K2Ag8Te3Se3 (Pmm2)

K2Ag8Te3Se3 was modelled from Cs2Ag8Te3Se3 (Pmm2; itself made from CsCu4Se3 by substitution) by replacing Cs by K.

Method
Structure relaxed by PBEsol in a DFT program. Relaxed separately: the machine-learned potential MACE-MPA-0.

Computing times, on virtual CPUs of a shared Intel Xeon (Granite Rapids) server
Method | k-points | One run
PBEsol | 7×3×4 | 4.9 min on 2 CPUs
MACE-MPA-0 | n/a | under 1 s on 1 CPU
One run is the wall time to compute the 16-atom cell from scratch, at fixed geometry with those k-points, plus any analysis of its bands, orbitals and charges, which differs between methods.

The density of states is a broadened average over interpolated bands, and can be 20% or more from the value at the Fermi level itself.

Structure
{"space_group": "Pmm2 (No. 25)", "abc_angstrom": [4.289, 10.499, 8.684], "angles": [90, 90, 90], "sites": [["Se", "2h", 0.5, 0.3321, 0.2436], ["Se", "1a", 0, 0, 0.0184], ["Ag", "2h", 0.5, 0.1655, 0.0092], ["Ag", "2g", 0, 0.1883, 0.2467], ["Ag", "2h", 0.5, 0.1825, 0.4877], ["Ag", "2g", 0, 0.1508, 0.7594], ["Te", "2h", 0.5, 0.3228, 0.7535], ["Te", "1a", 0, 0, 0.4853], ["K", "1b", 0, 0.5, 0.0144], ["K", "1b", 0, 0.5, 0.4819]]}

Stability
At 0 K, MACE-MPA-0 finds a vibration that is very soft or unstable.

Properties
Property | Method and value
Formation energy (eV/atom) | PBEsol gives −0.266, MACE-MPA-0 gives −0.325
Volume per atom (Å³) | PBEsol gives 24.44, MACE-MPA-0 gives 26.66
Density of states within 0.4 eV of E_F (states/eV per atom) | PBEsol gives 0.34

It has no band gap in PBEsol, and the states at the Fermi level are mainly Te p, Se p and Ag d.